Relaxed structures: MnRh2Al3

Biaxial strain was applied to MnRh2Al3 in the (110) plane. Positive strain is tensile. The atoms and the rest of the lattice relaxed, so that the only stress is the imposed one.

MnRh2Al3 (P4/mmm), spin-polarized, relaxed in r2SCAN (our DFT code):
{"group": "P4/mmm", "cell": {"a": 2.924, "c": 9.373}, "sites": [["Al", "1d", 0.5, 0.5, 0.5], ["Al", "2h", 0.5, 0.5, 0.1737], ["Mn", "1a", 0, 0, 0], ["Rh", "2g", 0, 0, 0.3374]]}

MnRh2Al3 (P4/mmm), spin-polarized, relaxed in MS1 (VASP):
{"group": "P4/mmm", "cell": {"a": 2.938, "c": 9.053}, "sites": [["Al", "1d", 0.5, 0.5, 0.5], ["Al", "2h", 0.5, 0.5, 0.1673], ["Mn", "1a", 0, 0, 0], ["Rh", "2g", 0, 0, 0.3341]]}

MnRh2Al3 (P4/mmm), spin-polarized, relaxed in HSE06 (our DFT code):
{"group": "P4/mmm", "cell": {"a": 2.937, "c": 9.503}, "sites": [["Al", "1d", 0.5, 0.5, 0.5], ["Al", "2h", 0.5, 0.5, 0.1816], ["Mn", "1a", 0, 0, 0], ["Rh", "2g", 0, 0, 0.3411]]}

MnRh2Al3 (P4/mmm), +1% biaxial strain in the (110) plane, spin-polarized, relaxed in r2SCAN (our DFT code):
{"group": "Cmmm", "cell": {"a": 4.109, "b": 4.176, "c": 9.467}, "sites": [["Al", "2c", 0, 0.5, 0.5], ["Al", "4l", 0, 0.5, 0.175], ["Mn", "2a", 0, 0, 0], ["Rh", "4k", 0, 0, 0.3381]]}

MnRh2Al3 (P4/mmm), +1% biaxial strain in the (110) plane, spin-polarized, relaxed in PBEsol (our DFT code):
{"group": "Cmmm", "cell": {"a": 4.121, "b": 4.192, "c": 9.053}, "sites": [["Al", "2c", 0, 0.5, 0.5], ["Al", "4l", 0, 0.5, 0.1645], ["Mn", "2a", 0, 0, 0], ["Rh", "4k", 0, 0, 0.3334]]}

MnRh2Al3 (P4/mmm), +1% biaxial strain in the (110) plane, spin-polarized, relaxed in MS1 (VASP):
{"group": "Cmmm", "cell": {"a": 4.115, "b": 4.197, "c": 9.144}, "sites": [["Al", "2c", 0, 0.5, 0.5], ["Al", "4l", 0, 0.5, 0.1675], ["Mn", "2a", 0, 0, 0], ["Rh", "4k", 0, 0, 0.3342]]}

MnRh2Al3 (P4/mmm), +1% biaxial strain in the (110) plane, spin-polarized, relaxed in HSE06 (our DFT code):
{"group": "Cmmm", "cell": {"a": 4.128, "b": 4.195, "c": 9.596}, "sites": [["Al", "2c", 0, 0.5, 0.5], ["Al", "4l", 0, 0.5, 0.1833], ["Mn", "2a", 0, 0, 0], ["Rh", "4k", 0, 0, 0.3419]]}

MnRh2Al3 (P4/mmm), +2% biaxial strain in the (110) plane, spin-polarized, relaxed in r2SCAN (our DFT code):
{"group": "Cmmm", "cell": {"a": 4.084, "b": 4.218, "c": 9.56}, "sites": [["Al", "2c", 0, 0.5, 0.5], ["Al", "4l", 0, 0.5, 0.1765], ["Mn", "2a", 0, 0, 0], ["Rh", "4k", 0, 0, 0.3389]]}

MnRh2Al3 (P4/mmm), +2% biaxial strain in the (110) plane, spin-polarized, relaxed in PBEsol (our DFT code):
{"group": "Cmmm", "cell": {"a": 4.092, "b": 4.233, "c": 9.142}, "sites": [["Al", "2c", 0, 0.5, 0.5], ["Al", "4l", 0, 0.5, 0.1658], ["Mn", "2a", 0, 0, 0], ["Rh", "4k", 0, 0, 0.3338]]}

MnRh2Al3 (P4/mmm), +2% biaxial strain in the (110) plane, spin-polarized, relaxed in MS1 (VASP):
{"group": "Cmmm", "cell": {"a": 4.092, "b": 4.238, "c": 9.234}, "sites": [["Al", "2c", 0, 0.5, 0.5], ["Al", "4l", 0, 0.5, 0.1689], ["Mn", "2a", 0, 0, 0], ["Rh", "4k", 0, 0, 0.3345]]}

MnRh2Al3 (P4/mmm), +2% biaxial strain in the (110) plane, spin-polarized, relaxed in HSE06 (our DFT code):
{"group": "Cmmm", "cell": {"a": 4.101, "b": 4.237, "c": 9.691}, "sites": [["Al", "2c", 0, 0.5, 0.5], ["Al", "4l", 0, 0.5, 0.1856], ["Mn", "2a", 0, 0, 0], ["Rh", "4k", 0, 0, 0.3428]]}

MnRh2Al3 (P4/mmm), +3% biaxial strain in the (110) plane, spin-polarized, relaxed in r2SCAN (our DFT code):
{"group": "Cmmm", "cell": {"a": 4.057, "b": 4.259, "c": 9.654}, "sites": [["Al", "2c", 0, 0.5, 0.5], ["Al", "4l", 0, 0.5, 0.178], ["Mn", "2a", 0, 0, 0], ["Rh", "4k", 0, 0, 0.3396]]}

MnRh2Al3 (P4/mmm), +3% biaxial strain in the (110) plane, spin-polarized, relaxed in PBEsol (our DFT code):
{"group": "Cmmm", "cell": {"a": 4.063, "b": 4.275, "c": 9.232}, "sites": [["Al", "2c", 0, 0.5, 0.5], ["Al", "4l", 0, 0.5, 0.1672], ["Mn", "2a", 0, 0, 0], ["Rh", "4k", 0, 0, 0.3343]]}

MnRh2Al3 (P4/mmm), +3% biaxial strain in the (110) plane, spin-polarized, relaxed in MS1 (VASP):
{"group": "Cmmm", "cell": {"a": 4.068, "b": 4.28, "c": 9.325}, "sites": [["Al", "2c", 0, 0.5, 0.5], ["Al", "4l", 0, 0.5, 0.1707], ["Mn", "2a", 0, 0, 0], ["Rh", "4k", 0, 0, 0.3354]]}

MnRh2Al3 (P4/mmm), +3% biaxial strain in the (110) plane, spin-polarized, relaxed in HSE06 (our DFT code) (doubtful: the cells may be in different spin or electronic states, so their differences needn't come from the stated change):
{"group": "Cmmm", "cell": {"a": 4.097, "b": 4.278, "c": 9.786}, "sites": [["Al", "2c", 0, 0.5, 0.5], ["Al", "4l", 0, 0.5, 0.1921], ["Mn", "2a", 0, 0, 0], ["Rh", "4k", 0, 0, 0.3444]]}

MnRh2Al3 (P4/mmm), +3% biaxial strain in the (110) plane, other dimensions held, spin-polarized, relaxed in r2SCAN (our DFT code):
{"group": "Cmmm", "cell": {"a": 4.135, "b": 4.259, "c": 9.654}, "sites": [["Al", "2c", 0, 0.5, 0.5], ["Al", "4l", 0, 0.5, 0.1792], ["Mn", "2a", 0, 0, 0], ["Rh", "4k", 0, 0, 0.34]]}

MnRh2Al3 (P4/mmm), +3% biaxial strain in the (110) plane, other dimensions held, spin-polarized, relaxed in PBEsol (our DFT code):
{"group": "Cmmm", "cell": {"a": 4.15, "b": 4.275, "c": 9.232}, "sites": [["Al", "2c", 0, 0.5, 0.5], ["Al", "4l", 0, 0.5, 0.168], ["Mn", "2a", 0, 0, 0], ["Rh", "4k", 0, 0, 0.3345]]}

MnRh2Al3 (P4/mmm), +3% biaxial strain in the (110) plane, other dimensions held, spin-polarized, relaxed in MS1 (VASP):
{"group": "Cmmm", "cell": {"a": 4.155, "b": 4.28, "c": 9.325}, "sites": [["Al", "2c", 0, 0.5, 0.5], ["Al", "4l", 0, 0.5, 0.1722], ["Mn", "2a", 0, 0, 0], ["Rh", "4k", 0, 0, 0.3358]]}

MnRh2Al3 (P4/mmm), +3% biaxial strain in the (110) plane, other dimensions held, spin-polarized, relaxed in HSE06 (our DFT code) (doubtful: the cells may be in different spin or electronic states, so their differences needn't come from the stated change):
{"group": "Cmmm", "cell": {"a": 4.154, "b": 4.278, "c": 9.786}, "sites": [["Al", "2c", 0, 0.5, 0.5], ["Al", "4l", 0, 0.5, 0.1931], ["Mn", "2a", 0, 0, 0], ["Rh", "4k", 0, 0, 0.3446]]}
